Trigonal Sr3Sc2HfO9 from first principles

This crystal was derived from Ba3Sc2HfO9 (P-3m1) by replacing Ba by Sr.

The geometry is from r2SCAN (VASP, 520 eV cutoff) under symmetry constraints. Values from the machine-learned potential MACE-MPA-0 follow a separate relaxation.

Computing times, on virtual CPUs of a shared Intel Xeon server
Method | k-points | One run
r2SCAN (VASP) | 6×6×4 | not given
r2SCAN (GPAW) | 6×6×4 | 11 min on 8 CPUs
rMS-RPBEl (VASP) | 6×6×4 | not given
LAK (VASP) | 6×6×4 | not given
MACE-MPA-0 | n/a | under 1 s on 1 CPU
One run is the wall time to compute the 15-atom cell from scratch, at fixed geometry with those k-points, plus any analysis of its bands, orbitals and charges, which differs between methods.

A machine-learned potential finds that this structure, once disturbed, distorts and gains at least 16 meV per atom. The density of states is a broadened average over interpolated bands, and can be 20% or more from the value at the Fermi level itself.

The crystal is trigonal, P-3m1 (No. 164), with a = 5.813 Å, c = 7.134 Å. Its sites are O 3e (0, 1/2, 0), 6i (0.3303, 0.1652, 0.334); Sc 2d (2/3, 1/3, 0.168); Sr 1a (0, 0, 0), 2d (1/3, 2/3, 0.323); Hf 1b (0, 0, 1/2).

Property | r2SCAN | MACE-MPA-0
Formation energy (eV/atom) | −3.265 | −3.120
Volume per atom (Å³) | 13.92 | 14.13
Density of states within 0.4 eV of E_F (states/eV per atom) | 0.71 | n/a

It has no band gap in r2SCAN, and the states at the Fermi level are mainly O p. The hybrid HSE06 in the program VASP has no result, as it failed a test of convergence.

At 0 K, MACE-MPA-0 finds it unstable, with imaginary vibration at the zone centre (down to 125i cm⁻¹).